Relaxed structures: Ge4SeTe3

One point defect at a time was put into Ge4SeTe3: Se vacancy; Te vacancy (site 1 of 3); Ge-on-Te antisite (site 2 of 3). The perfect cell has 32 atoms. Its lattice was held, and the atoms relaxed.

Ge4SeTe3 (Cm), relaxed in PBEsol (GPAW):
{"group": "Cm", "cell": {"a": 7.276, "b": 4.1, "c": 13.642, "beta": 101.15}, "sites": [["Ge", "2a", 0.0016, 0, 0.0124], ["Ge", "2a", 0.2419, 0.5, 0.2386], ["Ge", "2a", 0.2505, 0, 0.7545], ["Ge", "2a", 0.4974, 0, 0.497], ["Se", "2a", 0.4085, 0, 0.1183], ["Te", "2a", 0.149, 0, 0.3619], ["Te", "2a", 0.1546, 0.5, 0.8769], ["Te", "2a", 0.4015, 0.5, 0.6194]]}

A neutral Se vacancy in Ge4SeTe3 (Cm), 32-atom cell, relaxed in PBEsol (GPAW):
31
Lattice="0 -8.1996 0 7.2751 -4.0998 0.1055 4.4422 0 13.4502" pbc="T T T"
Ge 3.735 -5.934 0.073
Ge 7.22 -8.228 0.293
Ge 7.32 -4.306 0.251
Ge 3.597 -10.128 0.506
Se 6.277 -6.18 1.709
Se 2.668 -4.075 1.658
Se 6.178 -10.184 1.765
Ge 4.378 -8.523 2.762
Ge 1.206 -2.006 3.11
Ge 4.733 -4.173 3.287
Ge 8.312 -10.231 3.377
Te 7.287 -8.182 4.917
Te 3.678 -6.203 4.902
Te 3.71 -2.025 4.868
Te 7.346 -4.115 4.98
Ge 2.26 -4.233 6.492
Ge 5.918 -10.144 6.647
Ge 2.227 -0.039 6.707
Ge 5.808 -6.127 6.772
Te 8.442 -10.216 8.425
Te 4.793 -8.204 8.394
Te 4.79 -4.055 8.386
Te 8.462 -6.17 8.46
Ge 3.389 -5.988 10.031
Ge 7.014 -4.215 10.094
Ge 6.96 -8.229 10.253
Ge 10.612 -6.111 10.345
Te 9.528 -8.212 11.917
Te 5.93 -6.118 11.855
Te 5.934 -2.037 11.93
Te 9.544 -4.045 11.982

A neutral Te vacancy (site 1 of 3) in Ge4SeTe3 (Cm), 32-atom cell, relaxed in PBEsol (GPAW):
31
Lattice="0 -8.1996 0 7.2751 -4.0998 0.1055 4.4422 0 13.4502" pbc="T T T"
Ge 3.518 -6.017 0.246
Ge 7.283 -4.1 0.168
Ge 3.518 -2.182 0.246
Ge 0.31 -4.1 0.308
Se 6.35 -10.302 1.68
Se 2.46 -8.2 1.702
Se 6.35 -6.097 1.68
Se 2.509 -4.1 1.677
Ge 4.642 -8.2 3.251
Ge 5.222 -4.1 3.329
Ge 8.011 -10.827 3.517
Ge 8.011 -5.572 3.517
Te 3.696 -6.113 4.834
Te 3.696 -2.086 4.834
Te 7.281 -8.2 4.885
Ge 5.842 -10.175 6.586
Ge 5.842 -6.224 6.586
Ge 9.428 -8.2 6.654
Ge 2.493 -8.2 6.805
Te 4.815 -8.2 8.309
Te 4.76 -4.1 8.317
Te 8.44 -10.259 8.383
Te 8.44 -6.141 8.383
Ge 6.945 -4.1 10.027
Ge 10.566 -10.166 10.226
Ge 10.566 -6.233 10.226
Ge 7.238 -8.2 10.374
Te 5.909 -6.131 11.8
Te 5.909 -2.069 11.8
Te 9.551 -8.2 11.936
Te 9.501 -4.1 11.891

A neutral Ge-on-Te antisite (site 2 of 3) in Ge4SeTe3 (Cm), 32-atom cell, relaxed in PBEsol (GPAW):
32
Lattice="0 -8.1996 0 7.2751 -4.0998 0.1055 4.4422 0 13.4502" pbc="T T T"
Ge 3.695 -10.245 0.195
Ge 7.241 -8.2 0.175
Ge 3.695 -6.154 0.195
Ge 7.256 -4.1 0.267
Se 2.652 -8.2 1.619
Se 2.734 -4.1 1.605
Se 6.263 -10.254 1.668
Se 6.263 -6.145 1.668
Ge 4.725 -8.2 3.264
Ge 1.103 -6.201 3.272
Ge 4.802 -4.1 3.273
Ge 1.103 -1.999 3.272
Te 3.703 -6.148 4.899
Te 3.703 -2.051 4.899
Te 7.325 -8.2 4.967
Te 7.347 -4.1 5.017
Ge 2.208 -4.1 6.675
Ge 2.331 -8.2 6.827
Ge 5.725 -10.052 6.896
Ge 5.725 -6.347 6.896
Te 4.813 -4.1 8.344
Te 8.413 -10.233 8.414
Ge 4.656 -8.2 8.405
Te 8.413 -6.166 8.414
Ge 6.72 -8.2 10.029
Ge 3.384 -6.233 10.029
Ge 3.384 -1.966 10.029
Ge 6.957 -4.1 10.192
Te 9.572 -8.2 11.804
Te 5.93 -6.154 11.818
Te 5.93 -2.046 11.818
Te 9.563 -4.1 11.856
